Relaxed structures: Sn4GeSi3

In Sn4GeSi3, every Ge atom was replaced by C or Pb. Each began in the structure of Sn4GeSi3, and the atoms and the lattice relaxed within its symmetry.

Sn4GeSi3 (Pmm2), relaxed in LDA (VASP):
{"group": "Pmm2", "cell": {"a": 4.21, "b": 4.249, "c": 12.038}, "sites": [["Ge", "1a", 0, 0, 0.255], ["Si", "1b", 0, 0.5, 0.6097], ["Si", "1d", 0.5, 0.5, 0.0027], ["Si", "1d", 0.5, 0.5, 0.5079], ["Sn", "1a", 0, 0, 0.733], ["Sn", "1b", 0, 0.5, 0.1278], ["Sn", "1c", 0.5, 0, 0.3838], ["Sn", "1c", 0.5, 0, 0.8802]]}

Sn4CSi3 (Pmm2), relaxed in PBE (GPAW):
{"group": "Pmm2", "cell": {"a": 4.002, "b": 4.15, "c": 11.864}, "sites": [["C", "1a", 0, 0, 0.255], ["Si", "1b", 0, 0.5, 0.597], ["Si", "1d", 0.5, 0.5, 0.0229], ["Si", "1d", 0.5, 0.5, 0.4863], ["Sn", "1a", 0, 0, 0.7284], ["Sn", "1b", 0, 0.5, 0.1616], ["Sn", "1c", 0.5, 0, 0.3537], ["Sn", "1c", 0.5, 0, 0.8953]]}

Sn4CSi3 (Pmm2), relaxed in LDA (VASP):
{"group": "Pmm2", "cell": {"a": 3.94, "b": 4.096, "c": 11.677}, "sites": [["C", "1a", 0, 0, 0.2546], ["Si", "1b", 0, 0.5, 0.597], ["Si", "1d", 0.5, 0.5, 0.023], ["Si", "1d", 0.5, 0.5, 0.4859], ["Sn", "1a", 0, 0, 0.7288], ["Sn", "1b", 0, 0.5, 0.1625], ["Sn", "1c", 0.5, 0, 0.3532], ["Sn", "1c", 0.5, 0, 0.895]]}

Sn4PbSi3 (Pmm2), relaxed in PBE (GPAW):
{"group": "Pmm2", "cell": {"a": 4.367, "b": 4.395, "c": 12.68}, "sites": [["Pb", "1a", 0, 0, 0.2553], ["Si", "1b", 0, 0.5, 0.6163], ["Si", "1d", 0.5, 0.5, 0.5198], ["Si", "1d", 0.5, 0.5, 0.9907], ["Sn", "1a", 0, 0, 0.733], ["Sn", "1b", 0, 0.5, 0.1085], ["Sn", "1c", 0.5, 0, 0.4029], ["Sn", "1c", 0.5, 0, 0.8736]]}

Sn4PbSi3 (Pmm2), relaxed in LDA (VASP):
{"group": "Pmm2", "cell": {"a": 4.3, "b": 4.329, "c": 12.407}, "sites": [["Pb", "1a", 0, 0, 0.2554], ["Si", "1b", 0, 0.5, 0.6156], ["Si", "1d", 0.5, 0.5, 0.5195], ["Si", "1d", 0.5, 0.5, 0.9913], ["Sn", "1a", 0, 0, 0.7331], ["Sn", "1b", 0, 0.5, 0.1097], ["Sn", "1c", 0.5, 0, 0.4019], ["Sn", "1c", 0.5, 0, 0.8735]]}

Sn4PbSi3 (Pmm2), held on the lattice of Sn4GeSi3, relaxed in r2SCAN (VASP):
{"group": "Pmm2", "cell": {"a": 4.242, "b": 4.277, "c": 12.103}, "sites": [["Pb", "1a", 0, 0, 0.2552], ["Si", "1b", 0, 0.5, 0.6155], ["Si", "1d", 0.5, 0.5, 0.5194], ["Si", "1d", 0.5, 0.5, 0.9912], ["Sn", "1a", 0, 0, 0.7325], ["Sn", "1b", 0, 0.5, 0.1093], ["Sn", "1c", 0.5, 0, 0.4026], ["Sn", "1c", 0.5, 0, 0.8743]]}

Sn4PbSi3 (Pmm2), held on the lattice of Sn4GeSi3, relaxed in PBE (GPAW):
{"group": "Pmm2", "cell": {"a": 4.276, "b": 4.325, "c": 12.229}, "sites": [["Pb", "1a", 0, 0, 0.2553], ["Si", "1b", 0, 0.5, 0.6153], ["Si", "1d", 0.5, 0.5, 0.5201], ["Si", "1d", 0.5, 0.5, 0.9907], ["Sn", "1a", 0, 0, 0.7318], ["Sn", "1b", 0, 0.5, 0.1091], ["Sn", "1c", 0.5, 0, 0.4036], ["Sn", "1c", 0.5, 0, 0.874]]}

Sn4PbSi3 (Pmm2), held on the lattice of Sn4GeSi3, relaxed in LDA (VASP):
{"group": "Pmm2", "cell": {"a": 4.212, "b": 4.26, "c": 12.007}, "sites": [["Pb", "1a", 0, 0, 0.2555], ["Si", "1b", 0, 0.5, 0.6146], ["Si", "1d", 0.5, 0.5, 0.5201], ["Si", "1d", 0.5, 0.5, 0.9911], ["Sn", "1a", 0, 0, 0.7318], ["Sn", "1b", 0, 0.5, 0.1101], ["Sn", "1c", 0.5, 0, 0.4031], ["Sn", "1c", 0.5, 0, 0.8738]]}
